Crystal record: Ge5Si5C4 (R3m)

The starting structure is that of Si (Fd-3m), with 5/14 of the Si replaced by Ge and 2/7 of the Si replaced by C in one ordered arrangement.

How was it computed?
The geometry is from r2SCAN (VASP, 520 eV cutoff) under symmetry constraints. Values from PBEsol (VASP) and the machine-learned potential MACE-MPA-0 follow a separate relaxation.

Computing times, on virtual CPUs of a shared AMD EPYC server
Method | k-points | One run
r2SCAN (VASP) | 11×11×11 | 5.8 min on 16 CPUs
PBEsol (VASP) | 11×11×11 | 3.9 min on 12 CPUs
rMS-RPBEl (VASP) | 11×11×11 | 7.6 min on 12 CPUs
MACE-MPA-0 | n/a | 1.6 s on 1 CPU
One run is the wall time to compute the 14-atom cell from scratch, at fixed geometry with those k-points, plus any analysis of its bands, orbitals and charges, which differs between methods.

The formation energy's elemental references include diamond-cubic C. The density of states is a broadened average over interpolated bands, and can be 20% or more from the value at the Fermi level itself.

Where are the atoms?
The crystal is trigonal (R3m). Its primitive cell in POSCAR format:
Ge5Si5C4
1.0
-3.449 0 0
1.7245 -2.9869 0
1.7245 0.9956 20.7802
C Si Ge
4 5 5
Direct
0.4897 0.2448 0.7345
0.4387 0.2193 0.658
0.5741 0.7871 0.3612
0.7139 0.357 0.0709
0.9182 0.9591 0.8774
0.2833 0.6417 0.925
0.8432 0.9216 0.7649
0.0069 0.5034 0.5103
0.2239 0.112 0.3359
0.0833 0.5416 0.6249
0.639 0.8195 0.4585
0.7775 0.3888 0.1663
0.148 0.074 0.222
0.3602 0.6801 0.0403

What does the calculation predict?
Formation energy (eV/atom): r2SCAN gives 0.489, PBEsol gives 0.473, MACE-MPA-0 gives 0.404
Volume per atom (Å³): r2SCAN gives 15.29, PBEsol gives 14.93, MACE-MPA-0 gives 15.42
Bulk modulus (GPa): MACE-MPA-0 gives 103
Density of states within 0.4 eV of E_F (states/eV per atom): r2SCAN gives 0.15, PBEsol gives 0.21

It has no band gap in r2SCAN.

What is known of its stability?
At 0 K, MACE-MPA-0 finds no imaginary vibration in a supercell of 56 atoms. In r2SCAN it is unstable against its elements.